Computed properties of CoNi3B4 (Cm)

CoNi3B4 was built from FeB (Cmcm) by replacing Fe by Co, then replacing 75% of the Co by Ni in an ordered pattern.

Method
VASP relaxed the cell in r2SCAN, with PBE PAW potentials (B, Co, Ni), a 520 eV cutoff, Gaussian smearing of 0.1 eV. That geometry also served for RPA@r2SCAN (VASP). A copy was also relaxed with PBEsol (VASP).

Computing times, on virtual CPUs of a shared Intel Xeon server
Method | k-points | One run
r2SCAN (VASP) | 10×9×9 | not given
r2SCAN (GPAW) | 10×9×9 | 5.5 min on 8 CPUs
PBEsol (VASP) | 10×9×9 | not given
RPA@r2SCAN (VASP) | n/a | not given
One run is the wall time to compute the 8-atom cell from scratch, at fixed geometry with those k-points, plus any analysis of its bands, orbitals and charges, which differs between methods. The RPA's time for a cell covers about twenty starts of its program, on the primitive cell and several k-meshes, which count as one run.

The properties listed below are for a state with no moment on Co or Ni. The RPA's numerical error is about 5 meV per atom in a crystal with a clear gap and 15 in one without, or at times three times that, so it doesn't resolve smaller differences. Its formation energies count from magnetic elements whose own energies can be 0.1 to 0.2 eV per atom off. The density of states is a broadened average over interpolated bands, and can be 20% or more from the value at the Fermi level itself.

Properties
Property | Method and value
Formation energy (eV/atom) | r2SCAN gives −0.261, PBEsol gives −0.345, RPA@r2SCAN gives −0.178
Volume per atom (Å³) | r2SCAN gives 7.82, PBEsol gives 7.77
Density of states within 0.4 eV of E_F (states/eV per atom) | r2SCAN gives 0.37, PBEsol gives 0.39

It has no band gap in r2SCAN, and the states at the Fermi level are mainly Ni d and Co d. The hybrid HSE06 in the program VASP has no result, as it failed a test of convergence.

Stability
At 0 K, the machine-learned potential MACE-MPA-0 finds no imaginary vibration in a supercell of 64 atoms. In RPA@r2SCAN (VASP), at the r2SCAN geometry, this crystal's energy of mixing from CoB and NiB in the Cmcm structure is −3.7 meV/atom.

Structure
The crystal is monoclinic (Cm). Its primitive cell in POSCAR format:
CoNi3B4
1.0
-1.4517 -3.6298 0
-2.9041 0.0003 -2.9685
2.9041 -0.0003 -2.9685
B Ni Co
4 3 1
Direct
0.1398 0.3412 0.9112
0.1398 0.8388 0.4088
0.8539 0.6635 0.0865
0.8702 0.1555 0.5945
0.7079 0.1986 0.0526
0.7079 0.6974 0.5514
0.2958 0.302 0.448
0.2848 0.8031 0.9469